Crystal record: Pb3Cd2S2Se3 (R3m)

Pb3Cd2S2Se3 was modelled from Pb3Sn2S2Se3 (R3m; itself made from PbSe by substitution) by replacing Sn by Cd.

Method
Structure relaxed by r2SCAN in our DFT code. Relaxed separately: the hybrid HSE06 (our DFT code) and PBEsol (our DFT code).

Computing times, on virtual CPUs of a shared AMD EPYC server
Method | k-points | One run
r2SCAN (our DFT code) | 7×7×7 | 2.8 min on 1 CPU
r2SCAN (VASP) | 7×7×7 | not given
PBEsol (our DFT code) | 7×7×7 | 90 s on 1 CPU
r2SCAN+rVV10 (our DFT code) | 7×7×7 | 83 s on 1 CPU
HSE06 (our DFT code) | 4×4×4 | 67 s on 4 CPUs
LC-ωPBE (our DFT code) | 4×4×4 | 3.1 min on 2 CPUs
One run is the wall time to compute the 10-atom cell from scratch, at fixed geometry with those k-points, plus any analysis of its bands, orbitals and charges, which differs between methods. Semilocal runs correct the energies, forces and stresses of HSE06 (our DFT code) and LC-ωPBE (our DFT code) for a coarse k-mesh, and a single run's time leaves them out.

Spin-orbit coupling is left out of the properties listed below, though the crystal holds Pb. The formation energy's elemental references include the S8 molecule. The HSE06 k-mesh is coarse, which can put its gap about 0.05 eV off.

Properties
Band gap (eV): r2SCAN gives 1.02, HSE06 gives 1.22, PBEsol gives 0.57
Formation energy (eV/atom): r2SCAN gives −0.673, HSE06 gives −0.592, PBEsol gives −0.523
Volume per atom (Å³): r2SCAN gives 25.61, HSE06 gives 25.56, PBEsol gives 24.75
Harmonic-mean electron mass (m_e): HSE06 gives 0.174
Harmonic-mean hole mass (m_e): r2SCAN gives 0.52, HSE06 gives 0.50, PBEsol gives 0.42

In r2SCAN the gap is nearly direct; the valence edge is mainly Se p, S p and Pb s; the conduction edge is mainly Pb p and Cd s. LC-ωPBE typically makes a semiconductor's gap 4.5 eV too wide. The hybrid LC-ωPBE in our DFT code disagrees on the band gap, giving 5.08 eV.

Stability
At 0 K, r2SCAN finds no imaginary vibration at the zone centre.

Structure
The crystal is trigonal, R3m (No. 160, hexagonal axes), with a = 4.168 Å, c = 51.072 Å. Its sites are S 3a (0, 0, 0.4967), 3a (0, 0, 0.7004); Se 3a (0, 0, 0.2957), 3a (0, 0, 0.9017), 3a (0, 0, 0.1050); Cd 3a (0, 0, 0.5990), 3a (0, 0, 0.8022); Pb 3a (0, 0, 0.9999), 3a (0, 0, 0.1981), 3a (0, 0, 0.4013). Pb has 3 S at 2.96 to 2.99 and 3 Se at 3.06 to 3.08 Å.